Relaxed structures: Cu2ZrTe3

Films of Cu2ZrTe3 with (001) faces were cut to different thicknesses. Each has the bulk's composition, and bare surfaces. The in-plane lattice was held at the bulk's, and all atoms relaxed.

Cu2ZrTe3 (C2/m), relaxed in r2SCAN+D3(BJ):
{"group": "C2/m", "cell": {"a": 20.323, "b": 4.057, "c": 7.265, "beta": 98.59}, "sites": [["Cu", "4i", 0.0486, 0, 0.1492], ["Cu", "4i", 0.2139, 0.5, 0.4245], ["Te", "4i", 0.0793, 0, 0.817], ["Te", "4i", 0.0842, 0.5, 0.364], ["Te", "4i", 0.2497, 0, 0.2203], ["Zr", "4i", 0.1461, 0.5, 0.0508]]}

The (001) surface of Cu2ZrTe3 (C2/m), 7.1 Å film, relaxed in r2SCAN:
12
Lattice="10.4792 -0.0065 0 -0.7967 4.0143 0 0 0 19.0517" pbc="T T F"
Cu 4.528 2.985 6.8
Te 2.036 2.491 6.91
Te 5.92 1.175 7.9
Te 9.01 3.874 8.186
Cu 1.943 0.386 8.441
Zr 3.584 2.798 9.263
Zr 8.246 1.637 9.789
Cu 0.204 0.041 10.611
Te 2.82 0.56 10.866
Te 5.909 3.259 11.152
Te 9.793 1.944 12.142
Cu 7.301 1.449 12.252

The (001) surface of Cu2ZrTe3 (C2/m), 7.1 Å film, relaxed in PBEsol:
12
Lattice="10.2878 -0.0008 0 -0.78 3.9301 0 0 0 19.0517" pbc="T T F"
Cu 4.435 2.923 6.792
Te 1.966 2.433 6.911
Te 5.833 1.158 7.921
Te 8.852 3.799 8.155
Cu 1.915 0.38 8.477
Zr 3.521 2.741 9.254
Zr 8.095 1.607 9.797
Cu 0.193 0.038 10.575
Te 2.764 0.549 10.896
Te 5.783 3.19 11.131
Te 9.65 1.915 12.141
Cu 7.18 1.425 12.26

The (001) surface of Cu2ZrTe3 (C2/m), 14.3 Å film, relaxed in r2SCAN:
24
Lattice="10.4792 -0.0065 0 -0.7967 4.0143 0 0 0 26.1906" pbc="T T F"
Cu 4.5 2.98 6.737
Te 1.998 2.483 6.834
Te 5.884 1.168 7.867
Te 8.936 3.86 8.135
Cu 1.882 0.374 8.362
Zr 3.532 2.787 9.179
Zr 8.213 1.63 9.803
Cu 0.189 0.038 10.528
Te 2.789 0.554 10.781
Te 5.937 3.265 11.08
Te 9.786 1.943 12.062
Cu 7.264 1.442 12.526
Cu 5.639 3.206 13.664
Te 3.116 2.705 14.128
Te 6.966 1.383 15.11
Te 0.432 0.086 15.409
Cu 3.031 0.602 15.662
Zr 4.69 3.017 16.387
Zr 9.371 1.86 17.011
Cu 1.338 0.266 17.828
Te 3.967 0.788 18.056
Te 7.019 3.479 18.323
Te 0.425 2.171 19.356
Cu 8.403 1.668 19.453

The (001) surface of Cu2ZrTe3 (C2/m), 14.3 Å film, relaxed in PBEsol:
24
Lattice="10.2878 -0.0008 0 -0.78 3.9301 0 0 0 26.1906" pbc="T T F"
Cu 4.436 2.923 6.794
Te 1.958 2.431 6.898
Te 5.824 1.156 7.95
Te 8.812 3.792 8.159
Cu 1.885 0.374 8.462
Zr 3.492 2.736 9.237
Zr 8.098 1.607 9.856
Cu 0.207 0.041 10.556
Te 2.764 0.549 10.884
Te 5.835 3.201 11.095
Te 9.655 1.916 12.124
Cu 7.147 1.419 12.537
Cu 5.522 3.139 13.654
Te 3.014 2.641 14.066
Te 6.834 1.357 15.096
Te 0.398 0.079 15.306
Cu 2.955 0.587 15.634
Zr 4.572 2.95 16.334
Zr 9.178 1.822 16.954
Cu 1.277 0.254 17.729
Te 3.857 0.766 18.031
Te 6.846 3.401 18.241
Te 0.424 2.127 19.293
Cu 8.233 1.634 19.396

The (001) surface of Cu2ZrTe3 (C2/m), 21.4 Å film, relaxed in r2SCAN:
36
Lattice="10.4792 -0.0065 0 -0.7967 4.0143 0 0 0 33.3295" pbc="T T F"
Cu 4.502 2.98 6.677
Te 1.999 2.483 6.771
Te 5.885 1.168 7.809
Te 8.937 3.86 8.081
Cu 1.884 0.374 8.298
Zr 3.531 2.787 9.116
Zr 8.214 1.63 9.75
Cu 0.187 0.037 10.476
Te 2.788 0.553 10.717
Te 5.935 3.264 11.02
Te 9.784 1.942 12.011
Cu 7.26 1.441 12.476
Cu 5.604 3.198 13.593
Te 3.072 2.696 14.048
Te 6.935 1.377 15.06
Te 0.356 0.071 15.37
Cu 2.969 0.59 15.577
Zr 4.646 3.008 16.296
Zr 9.331 1.852 17.034
Cu 1.324 0.263 17.753
Te 3.938 0.782 17.959
Te 7.041 3.484 18.269
Te 0.425 2.171 19.281
Cu 8.372 1.662 19.737
Cu 6.716 3.42 20.854
Te 4.192 2.919 21.319
Te 8.041 1.597 22.31
Te 1.506 0.3 22.612
Cu 4.107 0.816 22.853
Zr 5.762 3.231 23.579
Zr -0.034 2.08 24.213
Cu 2.41 0.479 25.032
Te 5.039 1.001 25.248
Te 8.091 3.693 25.52
Te 1.498 2.384 26.559
Cu 9.474 1.881 26.653

The (001) surface of Cu2ZrTe3 (C2/m), 21.4 Å film, relaxed in PBEsol:
36
Lattice="10.2878 -0.0008 0 -0.78 3.9301 0 0 0 33.3295" pbc="T T F"
Cu 4.439 2.923 6.795
Te 1.96 2.431 6.898
Te 5.828 1.157 7.95
Te 8.813 3.792 8.162
Cu 1.885 0.374 8.462
Zr 3.495 2.736 9.238
Zr 8.101 1.608 9.862
Cu 0.207 0.041 10.56
Te 2.765 0.549 10.883
Te 5.838 3.201 11.097
Te 9.66 1.917 12.129
Cu 7.152 1.42 12.546
Cu 5.512 3.136 13.649
Te 2.997 2.638 14.054
Te 6.829 1.356 15.107
Te 0.358 0.071 15.319
Cu 2.926 0.581 15.617
Zr 4.552 2.946 16.313
Zr 9.171 1.82 17.016
Cu 1.29 0.256 17.712
Te 3.858 0.766 18.011
Te 6.894 3.411 18.223
Te 0.438 2.13 19.275
Cu 8.212 1.63 19.681
Cu 6.571 3.347 20.783
Te 4.064 2.85 21.2
Te 7.885 1.566 22.233
Te 1.451 0.289 22.446
Cu 4.009 0.796 22.769
Zr 5.623 3.159 23.467
Zr -0.059 2.032 24.092
Cu 2.33 0.463 24.867
Te 4.91 0.975 25.167
Te 7.895 3.61 25.38
Te 1.476 2.336 26.431
Cu 9.284 1.843 26.534

The (001) surface of Cu2ZrTe3 (C2/m), 21.4 Å film, relaxed in r2SCAN+D3(BJ):
36
Lattice="10.3623 -0.0114 0 -0.7897 3.9792 0 0 0 33.3295" pbc="T T F"
Cu 4.442 2.95 6.721
Te 1.948 2.455 6.837
Te 5.828 1.157 7.861
Te 8.827 3.82 8.13
Cu 1.853 0.368 8.392
Zr 3.492 2.761 9.173
Zr 8.121 1.612 9.815
Cu 0.193 0.039 10.527
Te 2.771 0.55 10.804
Te 5.856 3.23 11.069
Te 9.693 1.924 12.074
Cu 7.181 1.425 12.519
Cu 5.534 3.167 13.624
Te 3.017 2.667 14.059
Te 6.864 1.363 15.081
Te 0.348 0.069 15.342
Cu 2.932 0.582 15.601
Zr 4.588 2.979 16.308
Zr 9.23 1.832 17.021
Cu 1.313 0.261 17.728
Te 3.898 0.774 17.987
Te 6.954 3.448 18.248
Te 0.439 2.155 19.27
Cu 8.284 1.644 19.706
Cu 6.637 3.386 20.81
Te 4.125 2.887 21.256
Te 7.962 1.581 22.261
Te 1.474 0.293 22.526
Cu 4.052 0.805 22.803
Zr 5.697 3.199 23.515
Zr -0.036 2.061 24.156
Cu 2.392 0.475 24.938
Te 4.991 0.991 25.199
Te 7.99 3.654 25.468
Te 1.507 2.368 26.493
Cu 9.376 1.861 26.609
